Relaxed structures: U2PtC2

In U2PtC2, one U atom in 10 was replaced by Sr, Zr or La. All runs used one cell of 25 atoms, in which the atoms and the lattice relaxed.

Sr substituting for U in U2PtC2 (I4/mmm), 1 in 10, spin-polarized, relaxed in PBEsol:
{"group": "I4", "cell": {"a": 7.814, "c": 12.452}, "sites": [["C", "2a", 0, 0, 0.243], ["C", "2a", 0, 0, 0.5763], ["C", "8c", 0.0992, 0.7001, 0.7308], ["C", "8c", 0.1021, 0.6749, 0.067], ["Pt", "2a", 0, 0, 0.4084], ["Pt", "8c", 0.1021, 0.6809, 0.8982], ["Sr", "2a", 0, 0, 0.0368], ["U", "2a", 0, 0, 0.7558], ["U", "8c", 0.1001, 0.7014, 0.2494], ["U", "8c", 0.1095, 0.7039, 0.5496]]}

Zr substituting for U in U2PtC2 (I4/mmm), 1 in 10, spin-polarized, relaxed in PBEsol:
{"group": "I4", "cell": {"a": 7.743, "c": 12.372}, "sites": [["C", "2a", 0, 0, 0.2362], ["C", "2a", 0, 0, 0.5694], ["C", "8c", 0.0994, 0.706, 0.0676], ["C", "8c", 0.1007, 0.7029, 0.7302], ["Pt", "2a", 0, 0, 0.4028], ["Pt", "8c", 0.0971, 0.7144, 0.8996], ["U", "2a", 0, 0, 0.75], ["U", "8c", 0.0967, 0.7001, 0.2514], ["U", "8c", 0.1004, 0.6977, 0.5468], ["Zr", "2a", 0, 0, 0.0593]]}

La substituting for U in U2PtC2 (I4/mmm), 1 in 10, spin-polarized, relaxed in PBEsol:
{"group": "I4", "cell": {"a": 7.829, "c": 12.427}, "sites": [["C", "2a", 0, 0, 0.4399], ["C", "2a", 0, 0, 0.7748], ["C", "8c", 0.0996, 0.6995, 0.9311], ["C", "8c", 0.102, 0.678, 0.2676], ["La", "2a", 0, 0, 0.2385], ["Pt", "2a", 0, 0, 0.6063], ["Pt", "8c", 0.1022, 0.6819, 0.0986], ["U", "2a", 0, 0, 0.9551], ["U", "8c", 0.1009, 0.7008, 0.4497], ["U", "8c", 0.1073, 0.7037, 0.7494]]}
